Relaxed structures: MgBe2Zn2S5

The Mg and Zn atoms of MgBe2Zn2S5 were arranged in different patterns on the sites that they share. All patterns used one cell of 20 atoms with 6 of these sites, and the atoms and the lattice relaxed.

MgBe2Zn2S5 (R3m), R3m order with 20% unlike pairs, relaxed in HSE06 (VASP):
{"group": "R3m", "cell": {"a": 3.695, "c": 45.973}, "sites": [["Be", "3a", 0, 0, 0.0031], ["Be", "3a", 0, 0, 0.3957], ["Mg", "3a", 0, 0, 0.7963], ["S", "3a", 0, 0, 0.0485], ["S", "3a", 0, 0, 0.2526], ["S", "3a", 0, 0, 0.4411], ["S", "3a", 0, 0, 0.656], ["S", "3a", 0, 0, 0.8493], ["Zn", "3a", 0, 0, 0.2021], ["Zn", "3a", 0, 0, 0.6052]]}

MgBe2Zn2S5 (R3m), R3m order with 20% unlike pairs, relaxed in PBEsol (VASP):
{"group": "R3m", "cell": {"a": 3.671, "c": 45.725}, "sites": [["Be", "3a", 0, 0, 0.0026], ["Be", "3a", 0, 0, 0.3954], ["Mg", "3a", 0, 0, 0.7968], ["S", "3a", 0, 0, 0.0482], ["S", "3a", 0, 0, 0.2528], ["S", "3a", 0, 0, 0.4409], ["S", "3a", 0, 0, 0.6556], ["S", "3a", 0, 0, 0.85], ["Zn", "3a", 0, 0, 0.2026], ["Zn", "3a", 0, 0, 0.6051]]}

MgBe2Zn2S5 (R3m), R3m order with 20% unlike pairs, relaxed in r2SCAN (VASP):
{"group": "R3m", "cell": {"a": 3.694, "c": 45.859}, "sites": [["Be", "3a", 0, 0, 0.0028], ["Be", "3a", 0, 0, 0.3959], ["Mg", "3a", 0, 0, 0.7967], ["S", "3a", 0, 0, 0.0484], ["S", "3a", 0, 0, 0.2525], ["S", "3a", 0, 0, 0.4415], ["S", "3a", 0, 0, 0.6554], ["S", "3a", 0, 0, 0.8497], ["Zn", "3a", 0, 0, 0.2023], ["Zn", "3a", 0, 0, 0.6048]]}

MgBe2Zn2S5 (R3m), R3m order with 40% unlike pairs, relaxed in HSE06 (VASP):
{"group": "R3m", "cell": {"a": 3.699, "c": 45.941}, "sites": [["Be", "3a", 0, 0, 0.0043], ["Be", "3a", 0, 0, 0.3969], ["Mg", "3a", 0, 0, 0.2004], ["S", "3a", 0, 0, 0.0498], ["S", "3a", 0, 0, 0.2534], ["S", "3a", 0, 0, 0.4422], ["S", "3a", 0, 0, 0.6571], ["S", "3a", 0, 0, 0.8451], ["Zn", "3a", 0, 0, 0.6063], ["Zn", "3a", 0, 0, 0.7945]]}

MgBe2Zn2S5 (R3m), R3m order with 40% unlike pairs, relaxed in PBEsol (VASP):
{"group": "R3m", "cell": {"a": 3.673, "c": 45.659}, "sites": [["Be", "3a", 0, 0, 0.004], ["Be", "3a", 0, 0, 0.3969], ["Mg", "3a", 0, 0, 0.2005], ["S", "3a", 0, 0, 0.0498], ["S", "3a", 0, 0, 0.2539], ["S", "3a", 0, 0, 0.4423], ["S", "3a", 0, 0, 0.657], ["S", "3a", 0, 0, 0.8446], ["Zn", "3a", 0, 0, 0.6065], ["Zn", "3a", 0, 0, 0.7944]]}

MgBe2Zn2S5 (R3m), R3m order with 40% unlike pairs, relaxed in r2SCAN (VASP):
{"group": "R3m", "cell": {"a": 3.695, "c": 45.8}, "sites": [["Be", "3a", 0, 0, 0.004], ["Be", "3a", 0, 0, 0.3971], ["Mg", "3a", 0, 0, 0.2004], ["S", "3a", 0, 0, 0.0498], ["S", "3a", 0, 0, 0.2535], ["S", "3a", 0, 0, 0.4427], ["S", "3a", 0, 0, 0.6567], ["S", "3a", 0, 0, 0.8451], ["Zn", "3a", 0, 0, 0.6061], ["Zn", "3a", 0, 0, 0.7947]]}

MgBe2Zn2S5 (R3m), R3m order with 30% unlike pairs, relaxed in HSE06 (VASP):
{"group": "R3m", "cell": {"a": 3.697, "c": 91.813}, "sites": [["Be", "3a", 0, 0, 0.3013], ["Be", "3a", 0, 0, 0.4976], ["Be", "3a", 0, 0, 0.8013], ["Be", "3a", 0, 0, 0.9976], ["Mg", "3a", 0, 0, 0.1979], ["Mg", "3a", 0, 0, 0.3995], ["S", "3a", 0, 0, 0.0772], ["S", "3a", 0, 0, 0.1713], ["S", "3a", 0, 0, 0.2786], ["S", "3a", 0, 0, 0.373], ["S", "3a", 0, 0, 0.4749], ["S", "3a", 0, 0, 0.5771], ["S", "3a", 0, 0, 0.6712], ["S", "3a", 0, 0, 0.7786], ["S", "3a", 0, 0, 0.8756], ["S", "3a", 0, 0, 0.9748], ["Zn", "3a", 0, 0, 0.1025], ["Zn", "3a", 0, 0, 0.6024], ["Zn", "3a", 0, 0, 0.6966], ["Zn", "3a", 0, 0, 0.9009]]}

MgBe2Zn2S5 (R3m), R3m order with 30% unlike pairs, relaxed in PBEsol (VASP):
{"group": "R3m", "cell": {"a": 3.674, "c": 91.285}, "sites": [["Be", "3a", 0, 0, 0.3012], ["Be", "3a", 0, 0, 0.4976], ["Be", "3a", 0, 0, 0.8013], ["Be", "3a", 0, 0, 0.9976], ["Mg", "3a", 0, 0, 0.1981], ["Mg", "3a", 0, 0, 0.3994], ["S", "3a", 0, 0, 0.0773], ["S", "3a", 0, 0, 0.1713], ["S", "3a", 0, 0, 0.2785], ["S", "3a", 0, 0, 0.3727], ["S", "3a", 0, 0, 0.4748], ["S", "3a", 0, 0, 0.5773], ["S", "3a", 0, 0, 0.6711], ["S", "3a", 0, 0, 0.7785], ["S", "3a", 0, 0, 0.8761], ["S", "3a", 0, 0, 0.9747], ["Zn", "3a", 0, 0, 0.1025], ["Zn", "3a", 0, 0, 0.6024], ["Zn", "3a", 0, 0, 0.6964], ["Zn", "3a", 0, 0, 0.9012]]}

MgBe2Zn2S5 (R3m), R3m order with 30% unlike pairs, relaxed in r2SCAN (VASP):
{"group": "R3m", "cell": {"a": 3.696, "c": 91.568}, "sites": [["Be", "3a", 0, 0, 0.0024], ["Be", "3a", 0, 0, 0.1988], ["Be", "3a", 0, 0, 0.5023], ["Be", "3a", 0, 0, 0.6989], ["Mg", "3a", 0, 0, 0.6005], ["Mg", "3a", 0, 0, 0.8018], ["S", "3a", 0, 0, 0.0252], ["S", "3a", 0, 0, 0.1241], ["S", "3a", 0, 0, 0.2216], ["S", "3a", 0, 0, 0.3287], ["S", "3a", 0, 0, 0.4228], ["S", "3a", 0, 0, 0.5252], ["S", "3a", 0, 0, 0.6271], ["S", "3a", 0, 0, 0.7216], ["S", "3a", 0, 0, 0.8285], ["S", "3a", 0, 0, 0.9228], ["Zn", "3a", 0, 0, 0.0989], ["Zn", "3a", 0, 0, 0.3034], ["Zn", "3a", 0, 0, 0.3976], ["Zn", "3a", 0, 0, 0.8976]]}

MgBe2Zn2S5 (R3m), R3m order with 10% unlike pairs, relaxed in HSE06 (VASP):
{"group": "R3m", "cell": {"a": 3.697, "c": 91.808}, "sites": [["Be", "3a", 0, 0, 0.3], ["Be", "3a", 0, 0, 0.4989], ["Be", "3a", 0, 0, 0.8026], ["Be", "3a", 0, 0, 0.9962], ["Mg", "3a", 0, 0, 0.4008], ["Mg", "3a", 0, 0, 0.6966], ["S", "3a", 0, 0, 0.0785], ["S", "3a", 0, 0, 0.1725], ["S", "3a", 0, 0, 0.2773], ["S", "3a", 0, 0, 0.3744], ["S", "3a", 0, 0, 0.4762], ["S", "3a", 0, 0, 0.5758], ["S", "3a", 0, 0, 0.67], ["S", "3a", 0, 0, 0.78], ["S", "3a", 0, 0, 0.8742], ["S", "3a", 0, 0, 0.9735], ["Zn", "3a", 0, 0, 0.1038], ["Zn", "3a", 0, 0, 0.1979], ["Zn", "3a", 0, 0, 0.6011], ["Zn", "3a", 0, 0, 0.8995]]}

MgBe2Zn2S5 (R3m), R3m order with 10% unlike pairs, relaxed in PBEsol (VASP):
{"group": "R3m", "cell": {"a": 3.673, "c": 91.274}, "sites": [["Be", "3a", 0, 0, 0.0041], ["Be", "3a", 0, 0, 0.1971], ["Be", "3a", 0, 0, 0.5007], ["Be", "3a", 0, 0, 0.7005], ["Mg", "3a", 0, 0, 0.3036], ["Mg", "3a", 0, 0, 0.5989], ["S", "3a", 0, 0, 0.0269], ["S", "3a", 0, 0, 0.1257], ["S", "3a", 0, 0, 0.2198], ["S", "3a", 0, 0, 0.3304], ["S", "3a", 0, 0, 0.4244], ["S", "3a", 0, 0, 0.5235], ["S", "3a", 0, 0, 0.6255], ["S", "3a", 0, 0, 0.7232], ["S", "3a", 0, 0, 0.8272], ["S", "3a", 0, 0, 0.921], ["Zn", "3a", 0, 0, 0.1005], ["Zn", "3a", 0, 0, 0.3993], ["Zn", "3a", 0, 0, 0.8019], ["Zn", "3a", 0, 0, 0.8958]]}

MgBe2Zn2S5 (R3m), R3m order with 10% unlike pairs, relaxed in r2SCAN (VASP):
{"group": "R3m", "cell": {"a": 3.696, "c": 91.552}, "sites": [["Be", "3a", 0, 0, 0.0039], ["Be", "3a", 0, 0, 0.1974], ["Be", "3a", 0, 0, 0.5008], ["Be", "3a", 0, 0, 0.7004], ["Mg", "3a", 0, 0, 0.3034], ["Mg", "3a", 0, 0, 0.599], ["S", "3a", 0, 0, 0.0267], ["S", "3a", 0, 0, 0.1256], ["S", "3a", 0, 0, 0.2201], ["S", "3a", 0, 0, 0.3301], ["S", "3a", 0, 0, 0.4244], ["S", "3a", 0, 0, 0.5237], ["S", "3a", 0, 0, 0.6255], ["S", "3a", 0, 0, 0.7232], ["S", "3a", 0, 0, 0.8271], ["S", "3a", 0, 0, 0.9213], ["Zn", "3a", 0, 0, 0.1004], ["Zn", "3a", 0, 0, 0.3992], ["Zn", "3a", 0, 0, 0.8017], ["Zn", "3a", 0, 0, 0.8961]]}
